Relaxed structures: CaGaGeH

One point defect at a time was put into CaGaGeH: H vacancy; H interstitial. The perfect cell has 36 atoms. Its lattice was held, and the atoms relaxed.

CaGaGeH (P3m1), relaxed in r2SCAN (VASP):
{"group": "P3m1", "cell": {"a": 4.114, "c": 4.774}, "sites": [["Ca", "1b", "1/3", "2/3", 0.9977], ["Ga", "1a", 0, 0, 0.4362], ["Ge", "1c", "2/3", "1/3", 0.5713], ["H", "1a", 0, 0, 0.0761]]}

A neutral H vacancy in CaGaGeH (P3m1), 36-atom cell, relaxed in r2SCAN (VASP):
{"group": "R3m", "cell": {"a": 12.342, "c": 14.322}, "sites": [["Ca", "9b", 0.1078, 0.5539, 0.3324], ["Ca", "9b", 0.1104, 0.2207, 0.9981], ["Ca", "9b", 0.1105, 0.2211, 0.3332], ["Ga", "3a", 0, 0, 0.1457], ["Ga", "3a", 0, 0, 0.4808], ["Ga", "3a", 0, 0, 0.802], ["Ga", "18c", 0.0003, 0.3334, 0.1463], ["Ge", "9b", 0.2199, 0.1099, 0.8552], ["Ge", "9b", 0.2221, 0.111, 0.5253], ["Ge", "9b", 0.2222, 0.1111, 0.1909], ["H", "3a", 0, 0, 0.0259], ["H", "3a", 0, 0, 0.3601], ["H", "18c", 0.0002, 0.3341, 0.6926]]}

A neutral H vacancy in CaGaGeH (P3m1), 36-atom cell, relaxed in PBE (GPAW):
{"group": "R3m", "cell": {"a": 12.495, "c": 14.428}, "sites": [["Ca", "9b", 0.1052, 0.5526, 0.3334], ["Ca", "9b", 0.1102, 0.2204, 0.9992], ["Ca", "9b", 0.1103, 0.2207, 0.3346], ["Ga", "3a", 0, 0, 0.1463], ["Ga", "3a", 0, 0, 0.4819], ["Ga", "3a", 0, 0, 0.7986], ["Ga", "18c", 0.0006, 0.3338, 0.147], ["Ge", "9b", 0.2189, 0.1095, 0.8563], ["Ge", "9b", 0.2219, 0.111, 0.5277], ["Ge", "9b", 0.2222, 0.4444, 0.859], ["H", "3a", 0, 0, 0.0224], ["H", "3a", 0, 0, 0.357], ["H", "18c", 0, 0.3346, 0.6892]]}

A neutral H interstitial in CaGaGeH (P3m1), 36-atom cell, relaxed in r2SCAN (VASP):
{"group": "R3m", "cell": {"a": 12.342, "c": 14.322}, "sites": [["Ca", "9b", 0.2198, 0.1099, 0.8927], ["Ca", "9b", 0.2211, 0.4421, 0.8831], ["Ca", "9b", 0.2219, 0.111, 0.5563], ["Ga", "9b", 0.1002, 0.5501, 0.7077], ["Ga", "9b", 0.1099, 0.2197, 0.3668], ["Ga", "9b", 0.111, 0.222, 0.7032], ["Ge", "3a", 0, 0, 0.0716], ["Ge", "3a", 0, 0, 0.4148], ["Ge", "3a", 0, 0, 0.7465], ["Ge", "18c", 0.0045, 0.3337, 0.4149], ["H", "3a", 0, 0, 0.9546], ["H", "9b", 0.1091, 0.5545, 0.5876], ["H", "9b", 0.1091, 0.2182, 0.2458], ["H", "9b", 0.1108, 0.5554, 0.2503]]}

A neutral H interstitial in CaGaGeH (P3m1), 36-atom cell, relaxed in PBE (GPAW):
{"group": "R3m", "cell": {"a": 12.495, "c": 14.428}, "sites": [["Ca", "9b", 0.2198, 0.4396, 0.8838], ["Ca", "9b", 0.2211, 0.1105, 0.8951], ["Ca", "9b", 0.2221, 0.4441, 0.2243], ["Ga", "9b", 0.1, 0.55, 0.7097], ["Ga", "9b", 0.1092, 0.2184, 0.366], ["Ga", "9b", 0.1106, 0.2211, 0.7038], ["Ge", "3a", 0, 0, 0.0726], ["Ge", "3a", 0, 0, 0.4174], ["Ge", "3a", 0, 0, 0.7503], ["Ge", "18c", 0.0058, 0.3339, 0.4159], ["H", "3a", 0, 0, 0.9553], ["H", "9b", 0.1081, 0.2163, 0.2408], ["H", "9b", 0.1096, 0.5548, 0.585], ["H", "9b", 0.1105, 0.221, 0.5803]]}
